Relaxed structures: TiWNi2

Films of TiWNi2 with (110) faces were cut to different thicknesses. Each has the bulk's composition, and bare surfaces. The in-plane lattice was held at the bulk's, and all atoms relaxed.

The (110) surface of TiWNi2 (P4/mmm), 3.7 Å film, spin-polarized, relaxed in PBEsol (VASP):
8
Lattice="7.4196 0 0 0 3.7228 0 0 0 14.864" pbc="T T F"
Ti 3.71 0 6.377
W 0 0 6.628
Ni 2.023 1.861 6.717
Ni 5.396 1.861 6.717
Ni 2.023 0 8.147
Ni 5.396 0 8.147
W 0 1.861 8.236
Ti 3.71 1.861 8.487

The (110) surface of TiWNi2 (P4/mmm), 5.6 Å film, spin-polarized, relaxed in PBEsol (VASP):
12
Lattice="7.4196 0 0 0 3.7228 0 0 0 16.728" pbc="T T F"
Ti 3.71 0 6.319
W 0 0 6.563
Ni 1.876 1.861 6.66
Ni 5.543 1.861 6.66
Ni 1.888 0 8.364
Ni 5.532 0 8.364
W 0 1.861 8.364
Ti 3.71 1.861 8.364
Ni 1.876 1.861 10.068
Ni 5.543 1.861 10.068
W 0 0 10.165
Ti 3.71 0 10.409

The (110) surface of TiWNi2 (P4/mmm), 7.5 Å film, spin-polarized, relaxed in PBEsol (VASP):
16
Lattice="7.4196 0 0 0 3.7228 0 0 0 18.592" pbc="T T F"
Ti 3.71 0 6.312
W 0 0 6.567
Ni 1.888 1.861 6.668
Ni 5.532 1.861 6.668
W 0 1.861 8.326
Ti 3.71 1.861 8.314
Ni 1.897 0 8.364
Ni 5.523 0 8.364
Ni 1.897 1.861 10.228
Ni 5.523 1.861 10.228
W 0 0 10.266
Ti 3.71 0 10.278
Ni 1.888 0 11.924
Ni 5.532 0 11.924
W 0 1.861 12.025
Ti 3.71 1.861 12.28
